Relaxed structures: CdHg2Te3

The amount of Sb in CdHg2Te3 was varied, by putting it in place of one Te atom (site 3 of 4) in cells of 24 and 12 atoms. In each cell the atoms and the lattice relaxed.

CdHg2Te3 (Pmm2), relaxed in BEEF-vdW (VASP):
{"group": "Pmm2", "cell": {"a": 4.758, "b": 14.278, "c": 6.711}, "sites": [["Cd", "2h", 0.5, 0.3339, 0.4996], ["Hg", "1b", 0, 0.5, 0.9988], ["Hg", "1c", 0.5, 0, 0.5011], ["Hg", "2g", 0, 0.1675, 0.0005], ["Te", "1a", 0, 0, 0.752], ["Te", "1d", 0.5, 0.5, 0.2512], ["Te", "2g", 0, 0.3335, 0.7464], ["Te", "2h", 0.5, 0.1675, 0.252]]}

Sb substituting for Te (site 3 of 4) in CdHg2Te3 (Pmm2), 8.33% Sb, relaxed in r2SCAN (our DFT code):
24
Lattice="-4.6351 -0.002 -6.5157 4.6351 -0.002 -6.5157 0 -14.0009 -0.0044" pbc="T T T"
Hg 0 -6.98 -12.941
Hg 0 -2.358 -12.944
Cd -2.314 -9.334 -9.756
Cd 2.314 -9.334 -9.756
Hg -2.301 -0.011 -9.749
Hg 2.301 -0.011 -9.749
Sb 0 -4.668 -8.308
Te 0 -13.996 -8.096
Te 0 -9.341 -8.121
Hg 0 -6.833 -6.692
Hg 0 -2.515 -6.68
Hg 0 -11.658 -6.501
Te -2.321 -11.67 -4.859
Te 2.321 -11.67 -4.859
Te -2.258 -7.02 -4.884
Te 2.258 -7.02 -4.884
Te -2.26 -2.316 -4.883
Te 2.26 -2.316 -4.883
Cd -2.283 -4.671 -3.281
Cd 2.283 -4.671 -3.281
Te 0 -9.311 -1.601
Te 0 -4.666 -1.593
Te 0 -0.02 -1.593
Hg 0 -11.667 -0.017

Sb substituting for Te (site 3 of 4) in CdHg2Te3 (Pmm2), 8.33% Sb, relaxed in PBEsol (our DFT code):
24
Lattice="-4.5944 0 -6.4663 4.5944 0 -6.4663 0 -13.8316 -0.0001" pbc="T T T"
Hg 0 -6.895 -12.866
Hg 0 -2.325 -12.867
Cd -2.293 -9.215 -9.683
Cd 2.293 -9.215 -9.683
Hg -2.284 -0.009 -9.678
Hg 2.284 -0.009 -9.678
Sb 0 -4.608 -8.217
Te 0 -9.222 -8.06
Te 0 -13.828 -8.037
Hg 0 -6.771 -6.603
Hg 0 -2.454 -6.593
Hg 0 -11.517 -6.449
Te -2.3 -11.527 -4.822
Te 2.3 -11.527 -4.822
Te -2.247 -6.93 -4.848
Te 2.247 -6.93 -4.848
Te -2.249 -2.293 -4.847
Te 2.249 -2.293 -4.847
Cd -2.277 -4.614 -3.247
Cd 2.277 -4.614 -3.247
Te 0 -9.202 -1.595
Te 0 -4.61 -1.595
Te 0 -0.017 -1.586
Hg 0 -11.525 -0.007

Sb substituting for Te (site 3 of 4) in CdHg2Te3 (Pmm2), 8.33% Sb, relaxed in BEEF-vdW (VASP):
24
Lattice="-4.7554 -0.0034 -6.6812 4.7554 -0.0034 -6.6812 0 -14.3071 -0.0072" pbc="T T T"
Hg 0 -7.143 -13.273
Hg 0 -2.414 -13.267
Cd -2.373 -9.539 -10.009
Cd 2.373 -9.539 -10.009
Hg -2.356 -0.004 -9.991
Hg 2.356 -0.004 -9.991
Sb 0 -4.776 -8.534
Te 0 -14.306 -8.297
Te 0 -9.546 -8.349
Hg 0 -6.987 -6.859
Hg 0 -2.587 -6.837
Hg 0 -11.907 -6.657
Te -2.386 -11.915 -4.987
Te 2.386 -11.915 -4.987
Te -2.32 -7.171 -5.004
Te 2.32 -7.171 -5.004
Te -2.322 -2.377 -4.997
Te 2.322 -2.377 -4.997
Cd -2.334 -4.778 -3.361
Cd 2.334 -4.778 -3.361
Te 0 -9.51 -1.667
Te 0 -4.77 -1.643
Te 0 -0.024 -1.636
Hg 0 -11.916 -0.035

Sb substituting for Te (site 3 of 4) in CdHg2Te3 (Pmm2), 8.33% Sb, relaxed in HSE06 (our DFT code):
24
Lattice="-4.6066 0.0006 -6.5455 4.6066 0.0006 -6.5455 0 -13.9974 0.0012" pbc="T T T"
Hg 0 -6.984 -13.037
Hg 0 -2.347 -13.036
Hg -2.281 -13.994 -9.792
Hg 2.281 -13.994 -9.792
Cd -2.291 -9.335 -9.806
Cd 2.291 -9.335 -9.806
Sb 0 -4.661 -8.274
Te 0 -13.993 -8.127
Te 0 -9.333 -8.145
Hg 0 -6.846 -6.676
Hg 0 -2.483 -6.662
Hg 0 -11.649 -6.535
Te -2.307 -11.672 -4.887
Te 2.307 -11.672 -4.887
Te -2.265 -7.019 -4.904
Te 2.265 -7.019 -4.904
Te -2.266 -2.307 -4.901
Te 2.266 -2.307 -4.901
Cd -2.299 -4.666 -3.304
Cd 2.299 -4.666 -3.304
Te 0 -9.322 -1.613
Te 0 -4.666 -1.61
Te 0 -0.016 -1.612
Hg 0 -11.665 -0.013

Sb substituting for Te (site 3 of 4) in CdHg2Te3 (Pmm2), 16.7% Sb, relaxed in r2SCAN (our DFT code):
12
Lattice="-4.5631 0 0 0 -0.0007 -6.6048 0 -13.9758 -0.0016" pbc="T T T"
Te -2.282 -11.648 -4.904
Te -2.282 -7.032 -4.942
Te -2.282 -2.282 -4.942
Cd -2.282 -4.661 -3.393
Hg -2.282 -13.963 -3.259
Cd -2.282 -9.326 -3.262
Sb 0 -4.659 -1.723
Te 0 -9.307 -1.592
Te 0 -0.013 -1.575
Hg 0 -6.822 -0.073
Hg 0 -2.504 -0.065
Hg 0 -11.642 -0.001

Sb substituting for Te (site 3 of 4) in CdHg2Te3 (Pmm2), 16.7% Sb, relaxed in PBEsol (our DFT code):
12
Lattice="-4.5198 0 0 0 0.0004 -6.5402 0 -13.8284 0.0008" pbc="T T T"
Hg 0 -11.517 -6.536
Te -2.26 -11.524 -4.854
Te -2.26 -6.952 -4.896
Te -2.26 -2.265 -4.895
Cd -2.26 -4.613 -3.348
Hg -2.26 -13.823 -3.233
Cd -2.26 -9.221 -3.235
Sb 0 -4.609 -1.697
Te 0 -9.208 -1.58
Te 0 -0.011 -1.564
Hg 0 -6.774 -0.066
Hg 0 -2.45 -0.06

Sb substituting for Te (site 3 of 4) in CdHg2Te3 (Pmm2), 16.7% Sb, relaxed in BEEF-vdW (VASP):
12
Lattice="-4.679 0 0 0 -0.0006 -6.7851 0 -14.2739 -0.0013" pbc="T T T"
Te -2.34 -7.181 -5.065
Te -2.34 -2.337 -5.062
Te -2.34 -11.883 -5.048
Cd -2.34 -4.763 -3.488
Cd -2.34 -9.531 -3.351
Hg -2.34 -14.238 -3.343
Sb 0 -4.763 -1.778
Te 0 -9.498 -1.658
Te 0 -0.024 -1.618
Hg 0 -6.966 -0.063
Hg 0 -11.886 -0.017
Hg 0 -2.576 -0.048
